Relaxed structures: ZnS

Films of ZnS with (110) faces were cut to different thicknesses. Each has the bulk's composition, and bare surfaces. The in-plane lattice was held at the bulk's, and all atoms relaxed.

The (110) surface of ZnS (F-43m), 3.8 Å film, relaxed in PBEsol (GPAW):
4
Lattice="5.3548 0 0 0 3.7864 0 0 0 14.8932" pbc="T T F"
S 3.817 0 6.342
Zn 2.877 1.893 7.139
Zn 0.199 0 7.754
S 1.14 1.893 8.551

The (110) surface of ZnS (F-43m), 7.6 Å film, relaxed in PBEsol (GPAW):
8
Lattice="5.3548 0 0 0 3.7864 0 0 0 18.6796" pbc="T T F"
S 3.984 0 6.34
Zn 2.938 1.893 6.958
Zn 5.237 0 8.263
S 1.229 1.893 8.448
S 3.906 0 10.232
Zn 2.559 1.893 10.416
Zn 0.26 0 11.722
S 1.307 1.893 12.34
